Computed properties of W3V (Cmcm)

W3V was modelled from Nb3V (Cmcm) by replacing Nb by W.

How was it computed?
Our DFT code relaxed the cell in PBEsol, with our DFT code's soft PAW datasets, plane waves to 420 eV, Gaussian smearing of 0.1 eV. A copy was also relaxed with the machine-learned potential MACE-MPA-0.

Computing times, on virtual CPUs of a shared AMD EPYC server
Method | k-points | One run
PBEsol (our DFT code) | 6×6×12 | 34 s on 1 CPU
r2SCAN (our DFT code) | 6×6×12 | 64 s on 1 CPU
MVS (VASP) | 6×6×12 | not given
HSE06 (our DFT code) | 5×5×10 | 56 s on 4 CPUs
HISS (our DFT code) | 5×5×10 | 86 s on 4 CPUs
MACE-MPA-0 | n/a | under 1 s on 1 CPU
One run is the wall time to compute the 8-atom cell from scratch, at fixed geometry with those k-points, plus any analysis of its bands, orbitals and charges, which differs between methods.

The resistivity is only the part that phonons cause in a perfect, ordered crystal, by the Boltzmann equation with harmonic phonons and no thermal expansion. In tests, half of 74 compounds measured 1.1 to 2 times r2SCAN's value, or 1.2 to 2.1 times PBEsol's, in part from their defects. A quarter measured more, carbides often several times as much, and a few about a third less than was computed. Spin-orbit coupling is left out, and can matter with W: in tests with Ta, W, Re, Ir and Pt, leaving it out put the resistivity 4 to 36% low. The mean over directions is the inverse of the mean conductivity, and is near a polycrystal's value.

Where are the atoms?
The crystal is orthorhombic, Cmcm (No. 63), with a = 8.754 Å, b = 8.812 Å, c = 3.111 Å. Its sites are V 4c (0, 0.377, 1/4); W 4c (0, 0.127, 3/4), 8g (0.254, 0.125, 1/4).

What does the calculation predict?
Formation energy (eV/atom): PBEsol gives −0.077, MACE-MPA-0 gives −0.069
Volume per atom (Å³): PBEsol gives 15.00, MACE-MPA-0 gives 15.50
Resistivity from phonons at 300 K (mean over directions), in μΩ cm: PBEsol gives 4.65
Bulk modulus (GPa): PBEsol gives 292, MACE-MPA-0 gives 328

It has no band gap in PBEsol, and the states at the Fermi level are mainly W d and V d. It has none in HSE06 or HISS either.

What is known of its stability?
At 0 K, PBEsol finds no imaginary vibration in a supercell of 128 atoms.